Relaxed structures: CdCu3S4

One point defect at a time was put into CdCu3S4: S vacancy (site 4 of 4); Cu vacancy (site 2 of 3). The perfect cell has 32 atoms. Its lattice was held, and the atoms relaxed.

CdCu3S4 (P3m1), relaxed in PBEsol (Quantum ESPRESSO):
{"group": "P3m1", "cell": {"a": 3.688, "c": 12.547}, "sites": [["Cd", "1a", 0, 0, 0.2369], ["Cu", "1b", "1/3", "2/3", 0.514], ["Cu", "1b", "1/3", "2/3", 0.986], ["Cu", "1c", "2/3", "1/3", 0.7525], ["S", "1a", 0, 0, 0.0401], ["S", "1b", "1/3", "2/3", 0.338], ["S", "1b", "1/3", "2/3", 0.8076], ["S", "1c", "2/3", "1/3", 0.5748]]}

A neutral S vacancy (site 4 of 4) in CdCu3S4 (P3m1), 32-atom cell, relaxed in PBEsol (Quantum ESPRESSO):
{"group": "P3m1", "cell": {"a": 7.377, "c": 12.547}, "sites": [["Cd", "1b", "1/3", "2/3", 0.7663], ["Cd", "3d", 0.3303, 0.1651, 0.7608], ["Cu", "1a", 0, 0, 0.479], ["Cu", "1a", 0, 0, 0.9647], ["Cu", "1c", "2/3", "1/3", 0.2535], ["Cu", "3d", 0.0021, 0.5011, 0.0104], ["Cu", "3d", 0.2083, 0.4167, 0.2628], ["Cu", "3d", 0.5009, 0.0019, 0.4902], ["S", "1a", 0, 0, 0.6572], ["S", "1b", "1/3", "2/3", 0.9632], ["S", "1c", "2/3", "1/3", 0.4279], ["S", "3d", 0.0024, 0.5012, 0.6654], ["S", "3d", 0.1677, 0.3354, 0.4303], ["S", "3d", 0.3381, 0.169, 0.9574], ["S", "3d", 0.5047, 0.0093, 0.188]]}

A neutral Cu vacancy (site 2 of 3) in CdCu3S4 (P3m1), 32-atom cell, relaxed in PBEsol (Quantum ESPRESSO):
{"group": "P3m1", "cell": {"a": 7.377, "c": 12.547}, "sites": [["Cd", "1b", "1/3", "2/3", 0.7586], ["Cd", "3d", 0.3136, 0.1568, 0.7623], ["Cu", "1a", 0, 0, 0.0134], ["Cu", "1c", "2/3", "1/3", 0.2463], ["Cu", "3d", 0.0017, 0.5009, 0.0138], ["Cu", "3d", 0.1657, 0.3315, 0.2512], ["Cu", "3d", 0.5006, 0.0012, 0.4883], ["S", "1a", 0, 0, 0.1934], ["S", "1a", 0, 0, 0.6488], ["S", "1b", "1/3", "2/3", 0.9569], ["S", "1c", "2/3", "1/3", 0.4256], ["S", "3d", 0.1808, 0.3617, 0.4236], ["S", "3d", 0.3333, 0.1666, 0.9605], ["S", "3d", 0.5005, 0.001, 0.1925], ["S", "3d", 0.5036, 0.0071, 0.6649]]}
